Crystal record: Tl4As3Bi (Amm2)

This crystal was derived from Ga4As3Bi (Amm2) by replacing Ga by Tl.

Method
We optimised the atoms and lattice with plane-wave PBEsol, keeping the symmetry. For comparison we relaxed it with the machine-learned potential PET-OMAD-S and r2SCAN.

Computing times, on virtual CPUs of a shared AMD EPYC server
Method | k-points | One run
PBEsol | 9×5×5 | 1.7 min on 1 CPU
r2SCAN | 9×5×5 | 65 s on 1 CPU
PET-OMAD-S | n/a | under 1 s on 1 CPU
One run is the wall time to compute the 8-atom cell from scratch, at fixed geometry with those k-points, plus any analysis of its bands, orbitals and charges, which differs between methods.

The density of states is a broadened average over interpolated bands, and can be 20% or more from the value at the Fermi level itself.

Properties
Property | PBEsol | PET-OMAD-S | r2SCAN
Formation energy (eV/atom) | 0.197 | 0.197 | 0.111
Volume per atom (Å³) | 32.71 | 32.64 | 33.30
Bulk modulus (GPa) | 41 | 39 | n/a
Density of states at E_F (states/eV per atom) | 0.17 | n/a | 0.14
Shear modulus (GPa) | 13 | 14 | n/a
Debye temperature from elasticity (K) | 136 | 137 | n/a
Highest phonon at Γ (cm⁻¹) | 175 | 177 | 174

It has no band gap in PBEsol, and the states at the Fermi level are mainly As p and Bi p.

Stability
At 0 K, PBEsol finds no imaginary vibration at the zone centre, though r2SCAN finds a vibration that is very soft or unstable. In PBEsol it is unstable against its elements.

Structure
The crystal is orthorhombic (Amm2). Its primitive cell in fractional coordinates:
a, b, c = 4.466, 7.897, 7.897 Å; α, β, γ = 70°, 90°, 90°
Tl 0 0.998 0.998
Tl 0 0.5173 0.5173
Tl 0.5 0.5336 0.0064
Tl 0.5 0.0064 0.5336
As 0.5 0.6409 0.6409
As 0 0.1432 0.6368
As 0 0.6368 0.1432
Bi 0.5 0.1417 0.1417